Relaxed structures: Ga2PAs

One point defect at a time was put into Ga2PAs: As vacancy; Ga-on-As antisite. The perfect cell has 32 atoms. Its lattice was held, and the atoms relaxed.

A neutral As vacancy in Ga2PAs (P-4m2), 32-atom cell, spin-polarized, relaxed in PBEsol (VASP):
{"group": "I-42m", "cell": {"a": 11.092, "c": 11.096}, "sites": [["As", "2b", 0, 0, 0.5], ["As", "4c", 0, 0.5, 0], ["As", "8i", 0.2328, 0.2328, 0.9961], ["Ga", "8i", 0.0965, 0.0965, 0.8655], ["Ga", "8i", 0.1328, 0.1328, 0.3768], ["Ga", "16j", 0.1244, 0.3703, 0.1295], ["P", "16j", 0.0016, 0.2486, 0.2546]]}

A neutral Ga-on-As antisite in Ga2PAs (P-4m2), 32-atom cell, spin-polarized, relaxed in PBEsol (VASP):
{"group": "I-42m", "cell": {"a": 11.092, "c": 11.096}, "sites": [["As", "2b", 0, 0, 0.5], ["As", "4c", 0, 0.5, 0], ["As", "8i", 0.2462, 0.2462, 0.9991], ["Ga", "2a", 0, 0, 0], ["Ga", "8i", 0.1211, 0.1211, 0.8644], ["Ga", "8i", 0.1265, 0.1265, 0.372], ["Ga", "16j", 0.1234, 0.3734, 0.1287], ["P", "16j", 0, 0.2514, 0.7467]]}
